Relaxed structures: Sn2MgO3

Biaxial strain was applied to Sn2MgO3 in the (001) plane. Positive strain is tensile. Indices refer to the conventional cell of the ordered crystal (Pmn21). The atoms and the rest of the lattice relaxed, so that the only stress is the imposed one.

Sn2MgO3 (Pmn21), relaxed in r2SCAN (VASP):
{"group": "Pmn2_1", "cell": {"a": 3.33, "b": 4.84, "c": 14.249}, "sites": [["Mg", "2a", 0, 0.0494, 0.502], ["O", "2a", 0, 0.2341, 0.2685], ["O", "2a", 0, 0.7822, 0.602], ["O", "2a", 0, 0.9293, 0.9369], ["Sn", "2a", 0, 0.0316, 0.7964], ["Sn", "2a", 0, 0.457, 0.1442]]}

Sn2MgO3 (Pmn21), -1% biaxial strain in the (001) plane, relaxed in r2SCAN (VASP):
{"group": "Pmn2_1", "cell": {"a": 3.297, "b": 4.788, "c": 14.366}, "sites": [["Mg", "2a", 0, 0.0521, 0.5026], ["O", "2a", 0, 0.2389, 0.2678], ["O", "2a", 0, 0.7793, 0.6008], ["O", "2a", 0, 0.9236, 0.9366], ["Sn", "2a", 0, 0.0303, 0.7977], ["Sn", "2a", 0, 0.4625, 0.1443]]}

Sn2MgO3 (Pmn21), -1% biaxial strain in the (001) plane, relaxed in PBEsol (VASP):
{"group": "Pmn2_1", "cell": {"a": 3.306, "b": 4.676, "c": 14.23}, "sites": [["Mg", "2a", 0, 0.0122, 0.5015], ["O", "2a", 0, 0.2809, 0.2718], ["O", "2a", 0, 0.7367, 0.6026], ["O", "2a", 0, 0.9466, 0.9356], ["Sn", "2a", 0, 0.0037, 0.7919], ["Sn", "2a", 0, 0.5143, 0.1467]]}

Sn2MgO3 (Pmn21), +1% biaxial strain in the (001) plane, relaxed in r2SCAN (VASP):
{"group": "Pmn2_1", "cell": {"a": 3.364, "b": 4.885, "c": 14.137}, "sites": [["Mg", "2a", 0, 0.0495, 0.5011], ["O", "2a", 0, 0.2262, 0.2691], ["O", "2a", 0, 0.789, 0.6033], ["O", "2a", 0, 0.9344, 0.9371], ["Sn", "2a", 0, 0.0356, 0.7953], ["Sn", "2a", 0, 0.448, 0.1441]]}

Sn2MgO3 (Pmn21), +1% biaxial strain in the (001) plane, relaxed in PBEsol (VASP):
{"group": "Pmn2_1", "cell": {"a": 3.373, "b": 4.771, "c": 13.946}, "sites": [["Mg", "2a", 0, 0.0074, 0.5], ["O", "2a", 0, 0.2671, 0.2733], ["O", "2a", 0, 0.745, 0.6057], ["O", "2a", 0, 0.9605, 0.9357], ["Sn", "2a", 0, 0.0086, 0.7883], ["Sn", "2a", 0, 0.5022, 0.1469]]}

Sn2MgO3 (Pmn21), +2% biaxial strain in the (001) plane, relaxed in r2SCAN (VASP):
{"group": "Pmn2_1", "cell": {"a": 3.397, "b": 4.933, "c": 14.015}, "sites": [["Mg", "2a", 0, 0.0458, 0.4999], ["O", "2a", 0, 0.2186, 0.27], ["O", "2a", 0, 0.794, 0.605], ["O", "2a", 0, 0.9427, 0.9372], ["Sn", "2a", 0, 0.0399, 0.7936], ["Sn", "2a", 0, 0.4409, 0.1443]]}

Sn2MgO3 (Pmn21), +2% biaxial strain in the (001) plane, relaxed in PBEsol (VASP):
{"group": "Pmn2_1", "cell": {"a": 3.406, "b": 4.818, "c": 13.802}, "sites": [["Mg", "2a", 0, 0.0052, 0.4988], ["O", "2a", 0, 0.2584, 0.2742], ["O", "2a", 0, 0.7512, 0.6077], ["O", "2a", 0, 0.9678, 0.9357], ["Sn", "2a", 0, 0.0127, 0.7864], ["Sn", "2a", 0, 0.4944, 0.1472]]}

Sn2MgO3 (Pmn21), +2% biaxial strain in the (001) plane, other dimensions held, relaxed in r2SCAN (VASP):
{"group": "Pmn2_1", "cell": {"a": 3.397, "b": 4.933, "c": 14.249}, "sites": [["Mg", "2a", 0, 0.0448, 0.499], ["O", "2a", 0, 0.2115, 0.269], ["O", "2a", 0, 0.7995, 0.6043], ["O", "2a", 0, 0.9414, 0.9368], ["Sn", "2a", 0, 0.0449, 0.7958], ["Sn", "2a", 0, 0.4328, 0.1451]]}

Sn2MgO3 (Pmn21), +2% biaxial strain in the (001) plane, other dimensions held, relaxed in PBEsol (VASP):
{"group": "Pmn2_1", "cell": {"a": 3.406, "b": 4.818, "c": 14.089}, "sites": [["Mg", "2a", 0, 0.0065, 0.4978], ["O", "2a", 0, 0.2448, 0.2728], ["O", "2a", 0, 0.7615, 0.6068], ["O", "2a", 0, 0.968, 0.9353], ["Sn", "2a", 0, 0.025, 0.7891], ["Sn", "2a", 0, 0.4802, 0.1482]]}
